Crystal record: InAlBi2 (Pmmn)

InAlBi2 was modelled from InAlSb2 (P21/m; itself made from InSb by substitution) by replacing Sb by Bi.

PBEsol: plane-wave DFT, gave the structure
MACE-MPA-0: machine-learned potential, relaxed for itself
r2SCAN: meta-GGA DFT, relaxed for itself
HISS: hybrid DFT, relaxed for itself

Computing times, on virtual CPUs of a shared AMD EPYC server
Method | k-points | One run
PBEsol | 13×7×4 | 78 s on 1 CPU
r2SCAN | 13×7×4 | 43 s on 1 CPU
HISS | 11×6×3 | 46 s on 6 CPUs
HSE06 | 11×6×3 | 53 s on 6 CPUs
MACE-MPA-0 | n/a | under 1 s on 1 CPU
One run is the wall time to compute the 8-atom cell from scratch, at fixed geometry with those k-points, plus any analysis of its bands, orbitals and charges, which differs between methods.

HISS tends to make a metal's bands too wide and its moments too large, so a GGA is often nearer to measurement. HISS is a doubly range-separated hybrid on PBE, with exact exchange only at middle range. The density of states is a broadened average over interpolated bands, and can be 20% or more from the value at the Fermi level itself.

{"space_group": "Pmmn (No. 59, origin choice 1)", "abc_angstrom": [3.278, 6.013, 10.983], "angles": [90, 90, 90], "sites": [["Al", "2a", 0, 0, 0.1126], ["In", "2a", 0, 0, 0.612], ["Bi", "2b", 0, 0.5, 0.1179], ["Bi", "2b", 0.5, 0, 0.3494]]}

Formation energy (eV/atom): PBEsol gives 0.084, MACE-MPA-0 gives 0.104, r2SCAN gives 0.121
Volume per atom (Å³): PBEsol gives 27.06, MACE-MPA-0 gives 28.57, r2SCAN gives 27.84, HISS gives 27.36
Bulk modulus (GPa): r2SCAN gives 50
Density of states at E_F (states/eV per atom): PBEsol gives 0.41, r2SCAN gives 0.42, HISS gives 0.34
Shear modulus (GPa): r2SCAN gives 21
Debye temperature from elasticity (K): r2SCAN gives 175
Highest phonon at Γ (cm⁻¹): PBEsol gives 206, MACE-MPA-0 gives 180, r2SCAN gives 204, HISS gives 203

It has no band gap in PBEsol. It has none in HISS or HSE06 either.

At 0 K, PBEsol finds a vibration that is very soft or unstable. In PBEsol it is unstable against its elements.